Relaxed structures: Ti4WAl2C3

One point defect at a time was put into Ti4WAl2C3: Al vacancy (next to 6 Al and 6 Ti); Ti vacancy (site 3 of 4); Ti vacancy (site 4 of 4). The perfect cell has 40 atoms. Its lattice was held, and the atoms relaxed.

Ti4WAl2C3 (R3m), relaxed in r2SCAN:
{"group": "R3m", "cell": {"a": 3.045, "c": 48.3}, "sites": [["Al", "3a", 0, 0, 0.4045], ["Al", "3a", 0, 0, 0.5961], ["C", "3a", 0, 0, 0.0004], ["C", "3a", 0, 0, 0.1402], ["C", "3a", 0, 0, 0.86], ["Ti", "3a", 0, 0, 0.2157], ["Ti", "3a", 0, 0, 0.3101], ["Ti", "3a", 0, 0, 0.4991], ["Ti", "3a", 0, 0, 0.6911], ["W", "3a", 0, 0, 0.7828]]}

Ti4WAl2C3 (R3m), relaxed in PBEsol:
{"group": "R3m", "cell": {"a": 3.029, "c": 48.008}, "sites": [["Al", "3a", 0, 0, 0.4043], ["Al", "3a", 0, 0, 0.5961], ["C", "3a", 0, 0, 0.0003], ["C", "3a", 0, 0, 0.1404], ["C", "3a", 0, 0, 0.8599], ["Ti", "3a", 0, 0, 0.2157], ["Ti", "3a", 0, 0, 0.3101], ["Ti", "3a", 0, 0, 0.4992], ["Ti", "3a", 0, 0, 0.691], ["W", "3a", 0, 0, 0.783]]}

A neutral Al vacancy (next to 6 Al and 6 Ti) in Ti4WAl2C3 (R3m), 40-atom cell, relaxed in r2SCAN:
{"group": "R3m", "cell": {"a": 6.09, "c": 48.3}, "sites": [["Al", "3a", 0, 0, 0.0955], ["Al", "9b", 0.1667, 0.3334, 0.4289], ["Al", "9b", 0.1689, 0.3378, 0.2372], ["C", "3a", 0, 0, 0.3596], ["C", "3a", 0, 0, 0.4998], ["C", "3a", 0, 0, 0.6395], ["C", "9b", 0.0001, 0.5, 0.3596], ["C", "9b", 0.0001, 0.5001, 0.6396], ["C", "9b", 0.0002, 0.5001, 0.5003], ["Ti", "3a", 0, 0, 0.0007], ["Ti", "3a", 0, 0, 0.1905], ["Ti", "3a", 0, 0, 0.284], ["Ti", "3a", 0, 0, 0.8094], ["Ti", "9b", 0.0007, 0.5003, 0.2841], ["Ti", "9b", 0.0011, 0.5006, 0.0007], ["Ti", "9b", 0.0016, 0.5008, 0.8092], ["Ti", "9b", 0.0056, 0.5028, 0.1901], ["W", "3a", 0, 0, 0.7171], ["W", "9b", 0.1668, 0.3336, 0.0504]]}

A neutral Al vacancy (next to 6 Al and 6 Ti) in Ti4WAl2C3 (R3m), 40-atom cell, relaxed in PBEsol:
{"group": "R3m", "cell": {"a": 6.058, "c": 48.008}, "sites": [["Al", "3a", 0, 0, 0.0956], ["Al", "9b", 0.0001, 0.5, 0.0957], ["Al", "9b", 0.0002, 0.5001, 0.904], ["C", "3a", 0, 0, 0.3594], ["C", "3a", 0, 0, 0.5], ["C", "3a", 0, 0, 0.6395], ["C", "9b", 0, 0.5, 0.3594], ["C", "9b", 0.0003, 0.5002, 0.5003], ["C", "9b", 0.0004, 0.5002, 0.6396], ["Ti", "3a", 0, 0, 0.0005], ["Ti", "3a", 0, 0, 0.1904], ["Ti", "3a", 0, 0, 0.284], ["Ti", "3a", 0, 0, 0.8095], ["Ti", "9b", 0.0005, 0.5003, 0.2841], ["Ti", "9b", 0.0008, 0.5004, 0.0005], ["Ti", "9b", 0.0011, 0.5006, 0.8093], ["Ti", "9b", 0.0038, 0.5019, 0.1902], ["W", "3a", 0, 0, 0.7169], ["W", "9b", 0.1668, 0.3336, 0.0502]]}

A neutral Ti vacancy (site 3 of 4) in Ti4WAl2C3 (R3m), 40-atom cell, relaxed in r2SCAN:
{"group": "R3m", "cell": {"a": 6.09, "c": 48.3}, "sites": [["Al", "3a", 0, 0, 0.4036], ["Al", "3a", 0, 0, 0.5958], ["Al", "9b", 0.0034, 0.5017, 0.4039], ["Al", "9b", 0.0049, 0.5024, 0.5956], ["C", "3a", 0, 0, 0.0004], ["C", "3a", 0, 0, 0.1402], ["C", "3a", 0, 0, 0.8597], ["C", "9b", 0.0002, 0.5001, 0.1401], ["C", "9b", 0.0003, 0.5002, 0.8598], ["C", "9b", 0.0121, 0.506, 0.9986], ["Ti", "3a", 0, 0, 0.3075], ["Ti", "3a", 0, 0, 0.501], ["Ti", "3a", 0, 0, 0.7846], ["Ti", "9b", 0.0083, 0.5042, 0.3099], ["Ti", "9b", 0.1667, 0.3333, 0.1178], ["Ti", "9b", 0.1669, 0.3338, 0.8343], ["Ti", "9b", 0.1698, 0.3396, 0.0227], ["W", "3a", 0, 0, 0.2174], ["W", "9b", 0.1669, 0.3338, 0.5505]]}

A neutral Ti vacancy (site 3 of 4) in Ti4WAl2C3 (R3m), 40-atom cell, relaxed in PBEsol:
{"group": "R3m", "cell": {"a": 6.058, "c": 48.008}, "sites": [["Al", "3a", 0, 0, 0.4036], ["Al", "3a", 0, 0, 0.596], ["Al", "9b", 0.0029, 0.5015, 0.4039], ["Al", "9b", 0.004, 0.502, 0.5958], ["C", "3a", 0, 0, 0.0003], ["C", "3a", 0, 0, 0.1402], ["C", "3a", 0, 0, 0.8595], ["C", "9b", 0.0002, 0.5001, 0.1402], ["C", "9b", 0.0003, 0.5002, 0.8596], ["C", "9b", 0.0102, 0.5051, 0.9989], ["Ti", "3a", 0, 0, 0.3078], ["Ti", "3a", 0, 0, 0.5009], ["Ti", "3a", 0, 0, 0.7846], ["Ti", "9b", 0.008, 0.504, 0.31], ["Ti", "9b", 0.1668, 0.3335, 0.1178], ["Ti", "9b", 0.1669, 0.3338, 0.8342], ["Ti", "9b", 0.1696, 0.3391, 0.0227], ["W", "3a", 0, 0, 0.2172], ["W", "9b", 0.1669, 0.3337, 0.5503]]}

A neutral Ti vacancy (site 4 of 4) in Ti4WAl2C3 (R3m), 40-atom cell, relaxed in r2SCAN:
{"group": "R3m", "cell": {"a": 6.09, "c": 48.3}, "sites": [["Al", "3a", 0, 0, 0.4039], ["Al", "3a", 0, 0, 0.5956], ["Al", "9b", 0.0017, 0.5008, 0.4036], ["Al", "9b", 0.1671, 0.3341, 0.9288], ["C", "3a", 0, 0, 0.14], ["C", "3a", 0, 0, 0.8595], ["C", "3a", 0, 0, 0.9992], ["C", "9b", 0.0002, 0.5001, 0.9994], ["C", "9b", 0.0002, 0.5001, 0.8599], ["C", "9b", 0.0068, 0.5034, 0.1407], ["Ti", "3a", 0, 0, 0.3086], ["Ti", "3a", 0, 0, 0.5015], ["Ti", "3a", 0, 0, 0.6896], ["Ti", "9b", 0.0002, 0.5001, 0.6896], ["Ti", "9b", 0.0048, 0.5024, 0.5001], ["Ti", "9b", 0.1667, 0.3333, 0.6419], ["Ti", "9b", 0.1702, 0.3403, 0.1186], ["W", "3a", 0, 0, 0.2174], ["W", "9b", 0.1674, 0.3349, 0.5507]]}

A neutral Ti vacancy (site 4 of 4) in Ti4WAl2C3 (R3m), 40-atom cell, relaxed in PBEsol:
{"group": "R3m", "cell": {"a": 6.058, "c": 48.008}, "sites": [["Al", "3a", 0, 0, 0.4039], ["Al", "3a", 0, 0, 0.5957], ["Al", "9b", 0.002, 0.501, 0.4038], ["Al", "9b", 0.167, 0.334, 0.929], ["C", "3a", 0, 0, 0.1401], ["C", "3a", 0, 0, 0.8593], ["C", "3a", 0, 0, 0.9994], ["C", "9b", 0.0001, 0.5001, 0.9995], ["C", "9b", 0.0039, 0.502, 0.1404], ["C", "9b", 0.1667, 0.3334, 0.1929], ["Ti", "3a", 0, 0, 0.3088], ["Ti", "3a", 0, 0, 0.5015], ["Ti", "3a", 0, 0, 0.6898], ["Ti", "9b", 0.0039, 0.502, 0.5001], ["Ti", "9b", 0.1667, 0.3334, 0.0231], ["Ti", "9b", 0.1667, 0.3334, 0.6421], ["Ti", "9b", 0.1701, 0.3402, 0.1186], ["W", "3a", 0, 0, 0.2172], ["W", "9b", 0.1674, 0.3348, 0.5505]]}
